Relaxed structures: Al2B3N5

Hydrostatic pressure was applied to Al2B3N5. The atoms and the lattice relaxed at each pressure.

Al2B3N5 (I-4m2), relaxed in r2SCAN+D4 (our DFT code):
{"group": "I-4m2", "cell": {"a": 2.738, "c": 20.061}, "sites": [["Al", "4e", 0, 0, 0.3094], ["B", "2b", 0, 0, 0.5], ["B", "4e", 0, 0, 0.0871], ["N", "2d", 0, 0.5, 0.75], ["N", "4f", 0, 0.5, 0.1305], ["N", "4f", 0, 0.5, 0.5433]]}

Al2B3N5 (I-4m2), relaxed in LDA (SIESTA):
{"group": "I-4m2", "cell": {"a": 2.723, "c": 19.97}, "sites": [["Al", "4e", 0, 0, 0.1905], ["B", "2a", 0, 0, 0], ["B", "4e", 0, 0, 0.4128], ["N", "2c", 0, 0.5, 0.25], ["N", "4f", 0, 0.5, 0.0434], ["N", "4f", 0, 0.5, 0.6302]]}

Al2B3N5 (I-4m2), at 2 GPa, relaxed in r2SCAN (our DFT code):
{"group": "I-4m2", "cell": {"a": 2.736, "c": 20.041}, "sites": [["Al", "4e", 0, 0, 0.1906], ["B", "2a", 0, 0, 0], ["B", "4e", 0, 0, 0.4128], ["N", "2c", 0, 0.5, 0.25], ["N", "4f", 0, 0.5, 0.0434], ["N", "4f", 0, 0.5, 0.6304]]}

Al2B3N5 (I-4m2), at 2 GPa, relaxed in PBEsol (our DFT code):
{"group": "I-4m2", "cell": {"a": 2.732, "c": 20.078}, "sites": [["Al", "4e", 0, 0, 0.1902], ["B", "2a", 0, 0, 0], ["B", "4e", 0, 0, 0.4132], ["N", "2c", 0, 0.5, 0.25], ["N", "4f", 0, 0.5, 0.0432], ["N", "4f", 0, 0.5, 0.6296]]}

Al2B3N5 (I-4m2), at 2 GPa, relaxed in r2SCAN+D4 (our DFT code):
{"group": "I-4m2", "cell": {"a": 2.731, "c": 20.018}, "sites": [["Al", "4e", 0, 0, 0.1906], ["B", "2a", 0, 0, 0], ["B", "4e", 0, 0, 0.4129], ["N", "2c", 0, 0.5, 0.25], ["N", "4f", 0, 0.5, 0.0433], ["N", "4f", 0, 0.5, 0.6304]]}

Al2B3N5 (I-4m2), at 2 GPa, relaxed in LDA (SIESTA):
{"group": "I-4m2", "cell": {"a": 2.717, "c": 19.93}, "sites": [["Al", "4e", 0, 0, 0.3095], ["B", "2b", 0, 0, 0.5], ["B", "4e", 0, 0, 0.0872], ["N", "2d", 0, 0.5, 0.75], ["N", "4f", 0, 0.5, 0.1302], ["N", "4f", 0, 0.5, 0.5434]]}

Al2B3N5 (I-4m2), at 4 GPa, relaxed in r2SCAN (our DFT code):
{"group": "I-4m2", "cell": {"a": 2.73, "c": 20.002}, "sites": [["Al", "4e", 0, 0, 0.1905], ["B", "2a", 0, 0, 0], ["B", "4e", 0, 0, 0.4128], ["N", "2c", 0, 0.5, 0.25], ["N", "4f", 0, 0.5, 0.0434], ["N", "4f", 0, 0.5, 0.6304]]}

Al2B3N5 (I-4m2), at 4 GPa, relaxed in PBEsol (our DFT code):
{"group": "I-4m2", "cell": {"a": 2.725, "c": 20.038}, "sites": [["Al", "4e", 0, 0, 0.1902], ["B", "2a", 0, 0, 0], ["B", "4e", 0, 0, 0.4132], ["N", "2c", 0, 0.5, 0.25], ["N", "4f", 0, 0.5, 0.0432], ["N", "4f", 0, 0.5, 0.6296]]}

Al2B3N5 (I-4m2), at 4 GPa, relaxed in r2SCAN+D4 (our DFT code):
{"group": "I-4m2", "cell": {"a": 2.725, "c": 19.977}, "sites": [["Al", "4e", 0, 0, 0.1906], ["B", "2a", 0, 0, 0], ["B", "4e", 0, 0, 0.4129], ["N", "2c", 0, 0.5, 0.25], ["N", "4f", 0, 0.5, 0.0433], ["N", "4f", 0, 0.5, 0.6304]]}

Al2B3N5 (I-4m2), at 4 GPa, relaxed in LDA (SIESTA):
{"group": "I-4m2", "cell": {"a": 2.711, "c": 19.892}, "sites": [["Al", "4e", 0, 0, 0.1905], ["B", "2a", 0, 0, 0], ["B", "4e", 0, 0, 0.4128], ["N", "2c", 0, 0.5, 0.25], ["N", "4f", 0, 0.5, 0.0434], ["N", "4f", 0, 0.5, 0.6301]]}

Al2B3N5 (I-4m2), at 8 GPa, relaxed in r2SCAN (our DFT code):
{"group": "I-4m2", "cell": {"a": 2.718, "c": 19.928}, "sites": [["Al", "4e", 0, 0, 0.1905], ["B", "2a", 0, 0, 0], ["B", "4e", 0, 0, 0.4128], ["N", "2c", 0, 0.5, 0.25], ["N", "4f", 0, 0.5, 0.0434], ["N", "4f", 0, 0.5, 0.6303]]}

Al2B3N5 (I-4m2), at 8 GPa, relaxed in PBEsol (our DFT code):
{"group": "I-4m2", "cell": {"a": 2.713, "c": 19.962}, "sites": [["Al", "4e", 0, 0, 0.1902], ["B", "2a", 0, 0, 0], ["B", "4e", 0, 0, 0.4132], ["N", "2c", 0, 0.5, 0.25], ["N", "4f", 0, 0.5, 0.0431], ["N", "4f", 0, 0.5, 0.6295]]}

Al2B3N5 (I-4m2), at 8 GPa, relaxed in r2SCAN+D4 (our DFT code):
{"group": "I-4m2", "cell": {"a": 2.713, "c": 19.898}, "sites": [["Al", "4e", 0, 0, 0.3095], ["B", "2b", 0, 0, 0.5], ["B", "4e", 0, 0, 0.0871], ["N", "2d", 0, 0.5, 0.75], ["N", "4f", 0, 0.5, 0.1303], ["N", "4f", 0, 0.5, 0.5433]]}

Al2B3N5 (I-4m2), at 8 GPa, relaxed in LDA (SIESTA):
{"group": "I-4m2", "cell": {"a": 2.699, "c": 19.819}, "sites": [["Al", "4e", 0, 0, 0.1904], ["B", "2a", 0, 0, 0], ["B", "4e", 0, 0, 0.4129], ["N", "2c", 0, 0.5, 0.25], ["N", "4f", 0, 0.5, 0.0433], ["N", "4f", 0, 0.5, 0.6301]]}
